Relaxed structures: In2SeS

One point defect at a time was put into In2SeS: S vacancy; Se vacancy. The perfect cell has 32 atoms. Its lattice was held, and the atoms relaxed.

In2SeS (P-3m1), relaxed in PBE+D3(BJ) (GPAW):
{"group": "P-3m1", "cell": {"a": 3.946, "c": 16.391}, "sites": [["In", "2d", "1/3", "2/3", 0.173], ["In", "2d", "1/3", "2/3", 0.3426], ["S", "2d", "1/3", "2/3", 0.5882], ["Se", "2d", "1/3", "2/3", 0.9081]]}

A neutral S vacancy in In2SeS (P-3m1), 32-atom cell, relaxed in PBE+D3(BJ) (GPAW):
{"group": "P3m1", "cell": {"a": 7.892, "c": 16.391}, "sites": [["In", "1a", 0, 0, 0.173], ["In", "1a", 0, 0, 0.3426], ["In", "1c", "2/3", "1/3", 0.6536], ["In", "1c", "2/3", "1/3", 0.8226], ["In", "3d", 0.0006, 0.5003, 0.1762], ["In", "3d", 0.0008, 0.5004, 0.3467], ["In", "3d", 0.1501, 0.3003, 0.6506], ["In", "3d", 0.1623, 0.3246, 0.8239], ["S", "1c", "2/3", "1/3", 0.4146], ["S", "3d", 0.0035, 0.5017, 0.5891], ["S", "3d", 0.1646, 0.3292, 0.4158], ["Se", "1a", 0, 0, 0.912], ["Se", "1c", "2/3", "1/3", 0.0951], ["Se", "3d", 0.0009, 0.5004, 0.903], ["Se", "3d", 0.1677, 0.3354, 0.0941]]}

A neutral Se vacancy in In2SeS (P-3m1), 32-atom cell, relaxed in PBE+D3(BJ) (GPAW):
{"group": "P3m1", "cell": {"a": 7.892, "c": 16.391}, "sites": [["In", "1a", 0, 0, 0.6575], ["In", "1a", 0, 0, 0.8272], ["In", "1b", "1/3", "2/3", 0.1698], ["In", "1b", "1/3", "2/3", 0.339], ["In", "3d", 0.2949, 0.1475, 0.1677], ["In", "3d", 0.327, 0.1635, 0.3405], ["In", "3d", 0.5001, 0.0003, 0.6598], ["In", "3d", 0.5002, 0.0004, 0.83], ["S", "1a", 0, 0, 0.4154], ["S", "1b", "1/3", "2/3", 0.5903], ["S", "3d", 0.3347, 0.1674, 0.5897], ["S", "3d", 0.5002, 0.0003, 0.4079], ["Se", "1b", "1/3", "2/3", 0.9104], ["Se", "3d", 0.3304, 0.1652, 0.9108], ["Se", "3d", 0.5023, 0.0047, 0.093]]}
